Relaxed structures: ZrWSi4

In ZrWSi4, a fraction x of the Zr atoms was replaced by Ta. Every composition used one cell of 12 atoms with 2 of these sites, and the atoms and the lattice relaxed.

TaWSi4 (F222), relaxed in PBEsol:
{"group": "F222", "cell": {"a": 4.653, "b": 8.273, "c": 8.649}, "sites": [["Si", "8f", 0, 0.1559, 0], ["Si", "8i", 0.25, 0.094, 0.25], ["Ta", "4d", 0.25, 0.25, 0.75], ["W", "4b", 0, 0, 0.5]]}
